Relaxed structures: TaRuN

One point defect at a time was put into TaRuN: Ru vacancy; Ta vacancy; Ru-on-Ta antisite. The perfect cell has 24 atoms. Its lattice was held, and the atoms relaxed.

A neutral Ru-on-Ta antisite in TaRuN (P4/nmm), 24-atom cell, relaxed in PBE (VASP):
{"group": "I4mm", "cell": {"a": 6.047, "c": 15.96}, "sites": [["N", "2a", 0, 0, 0.3061], ["N", "2a", 0, 0, 0.8305], ["N", "4b", 0, 0.5, 0.3079], ["N", "8c", 0.2459, 0.2459, 0.1905], ["Ru", "2a", 0, 0, 0.4389], ["Ru", "2a", 0, 0, 0.6731], ["Ru", "2a", 0, 0, 0.9609], ["Ru", "4b", 0, 0.5, 0.4407], ["Ru", "8c", 0.2332, 0.2332, 0.5548], ["Ta", "2a", 0, 0, 0.1583], ["Ta", "4b", 0, 0.5, 0.1646], ["Ta", "8c", 0.2482, 0.2482, 0.8312]]}
